Crystal record: V6Cr5In (Immm)

V6Cr5In was modelled from V6Cr5Al (Immm) by replacing Al by In.

Structure relaxed by r2SCAN in our DFT code. Also run on that structure: the hybrid HSE06 (our DFT code) and the hybrid HISS (our DFT code). Relaxed separately: PBEsol (our DFT code).

Computing times, on virtual CPUs of a shared AMD EPYC server
Method | k-points | One run
r2SCAN (our DFT code) | 8×8×8 | 1.9 min on 1 CPU
r2SCAN (VASP) | 8×8×8 | not given
PBEsol (our DFT code) | 8×8×8 | 81 s on 1 CPU
r2SCAN (our DFT code, second run) | 8×8×8 | 1.7 min on 1 CPU
HISS (our DFT code) | 8×8×8 | 63 s on 16 CPUs
HSE06 (our DFT code) | 8×8×8 | 61 s on 16 CPUs
One run is the wall time to compute the 12-atom cell from scratch, at fixed geometry with those k-points, plus any analysis of its bands, orbitals and charges, which differs between methods.

The properties listed below are for a state with no moment on Cr. HSE06 tends to make a metal's bands too wide and its moments too large, so a GGA is often nearer to measurement. HISS tends to make a metal's bands too wide and its moments too large, so a GGA is often nearer to measurement. HISS is a doubly range-separated hybrid on PBE, with exact exchange only at middle range. The density of states is a broadened average over interpolated bands, and can be 20% or more from the value at the Fermi level itself. A review of the runs doubts the density of states, as the average over energy may be far from the value at the Fermi level itself, and can even change the other way.

The crystal is orthorhombic (Immm). Its primitive cell in POSCAR format:
V6Cr5In
1.0
-4.1909 0 0
0 5.9622 0
2.0955 -2.9811 -6.2238
In V Cr
1 6 5
Direct
0.5 0.5 0
0 0.2216 0
0 0.7784 0
0.6753 0.9369 0.3507
0.3247 0.0631 0.6493
0.6753 0.4138 0.3507
0.3247 0.5862 0.6493
0.5 0 0
0.8314 0.8314 0.6627
0.1686 0.1686 0.3373
0.1637 0.6637 0.3275
0.8363 0.3363 0.6725

At 0 K, PBEsol finds no imaginary vibration at the zone centre. In r2SCAN it is unstable against its elements.

Property | Method and value
Formation energy (eV/atom) | r2SCAN gives 0.114, PBEsol gives 0.025
Volume per atom (Å³) | r2SCAN gives 12.96, PBEsol gives 12.69
Bulk modulus (GPa) | PBEsol gives 214
Density of states within 0.4 eV of E_F (states/eV per atom) | r2SCAN gives 0.86, HSE06 gives 0.61, PBEsol gives 0.90, HISS gives 0.56
Shear modulus (GPa) | PBEsol gives 53
Debye temperature from elasticity (K) | PBEsol gives 385
Highest phonon at Γ (cm⁻¹) | PBEsol gives 335

It has no band gap in r2SCAN, and the states at the Fermi level are mainly V d and Cr d. It has none in HISS or HSE06 either. The machine-learned potential SevenNet-0 has no result, as it relaxes the parent to another structure.